Relaxed structures: Na2AgIn3S6

In Na2AgIn3S6, one S atom in 18 (site 2 of 2) was replaced by P, As or Sb. All runs used one cell of 36 atoms, in which the atoms and the lattice relaxed.

P substituting for S (site 2 of 2) in Na2AgIn3S6 (C2/m), 1 in 18, spin-polarized, relaxed in PBEsol:
36
Lattice="-1.8769 5.4368 -6.4426 -3.7945 4.4132 6.5075 7.5626 4.421 6.4873" pbc="T T T"
Na -0.001 4.38 -3.209
Na -1.879 7.625 -3.174
S -2.02 5.351 -1.563
S 0.049 2.176 -1.465
S 3.739 8.737 -1.46
S 1.862 5.556 -1.401
S 0.061 8.735 -1.426
In 1.899 3.277 0.026
In -3.757 6.535 0.038
In 3.798 6.596 0.049
In -0.01 6.563 0.051
In -1.883 9.833 0.106
In 1.903 9.853 0.053
S -0.036 4.353 1.487
P -1.881 7.482 1.503
S 2.017 7.736 1.586
Ag -1.923 5.569 3.232
Ag 3.771 2.239 3.253
Na 1.86 5.493 3.263
Na 5.675 5.51 3.253
Ag 3.809 8.748 3.252
Na 0.02 8.792 3.312
Na 1.915 12.05 3.316
S -1.882 3.519 4.935
S 3.754 6.633 5.045
S -0.026 6.598 5.063
S 1.91 9.901 5.1
In -3.784 4.414 6.485
In 1.883 7.698 6.532
In 5.651 7.701 6.502
S 5.691 5.475 7.935
S -1.851 5.542 8.011
S 1.848 5.535 7.996
S -0.015 8.746 8.008
S 3.798 8.772 8.014
S 1.88 12.118 7.974

As substituting for S (site 2 of 2) in Na2AgIn3S6 (C2/m), 1 in 18, relaxed in PBEsol:
36
Lattice="-1.8766 5.4523 -6.4755 -3.8127 4.408 6.5313 7.5696 4.4099 6.4981" pbc="T T T"
Na -0.039 4.412 -3.201
Na -1.883 7.63 -3.202
S -2.036 5.36 -1.562
S 0.041 2.171 -1.467
S 0.052 8.749 -1.45
S 3.736 8.738 -1.488
S 1.869 5.555 -1.421
In 1.895 3.28 0.014
In 0.011 6.559 0.027
In 3.8 6.603 0.038
S -0.028 4.34 1.481
As -1.877 7.502 1.565
S 2.027 7.745 1.572
Ag 3.77 2.238 3.248
Na 5.677 5.506 3.25
Ag 3.823 8.738 3.244
Ag -1.951 5.474 3.272
Na 1.862 5.495 3.254
Na 0.063 8.831 3.331
Na 1.902 12.051 3.302
S -1.908 3.489 4.965
S -0.042 6.608 5.054
S 3.747 6.626 5.059
S 1.899 9.901 5.114
In -3.811 4.41 6.515
In -0.013 4.432 6.514
In 3.779 4.406 6.506
In 1.877 7.694 6.543
In 5.657 7.69 6.51
In 3.783 10.953 6.522
S 5.689 5.469 7.948
S -1.85 5.535 8.023
S 1.84 5.529 8.001
S -0.021 8.741 8.012
S 3.805 8.77 8.033
S 1.862 12.119 7.983

Sb substituting for S (site 2 of 2) in Na2AgIn3S6 (C2/m), 1 in 18, relaxed in PBEsol:
36
Lattice="-1.8724 5.4799 -6.5262 -3.8373 4.4172 6.5809 7.6021 4.4285 6.5316" pbc="T T T"
Na -0.122 4.495 -3.167
Na -1.881 7.666 -3.238
S -2.09 5.377 -1.572
S 0.038 2.168 -1.471
S 0.065 8.806 -1.488
S 3.761 8.771 -1.509
S 1.898 5.574 -1.45
In 1.902 3.288 0.004
In 0.075 6.584 -0.023
In 3.823 6.642 0.038
S -0.016 4.333 1.461
S 2.068 7.797 1.568
Sb -1.864 7.531 1.684
Ag 3.799 2.257 3.242
Na 1.869 5.523 3.247
Ag 3.873 8.753 3.238
Ag -2.01 5.357 3.343
Na 5.7 5.524 3.259
Na 1.917 12.099 3.308
Na 0.179 8.941 3.383
S -1.929 3.465 5.034
S 3.759 6.649 5.09
S -0.035 6.663 5.077
S 1.889 9.95 5.167
In 3.798 4.428 6.53
In 7.599 4.433 6.528
In -0.004 4.504 6.492
In 5.678 7.715 6.539
In 3.756 10.978 6.54
In 1.884 7.713 6.588
S 1.848 5.54 8.033
S 5.708 5.499 7.979
S -0.028 8.772 8.046
S 1.857 12.173 8.034
S -1.845 5.547 8.06
S 3.806 8.78 8.068
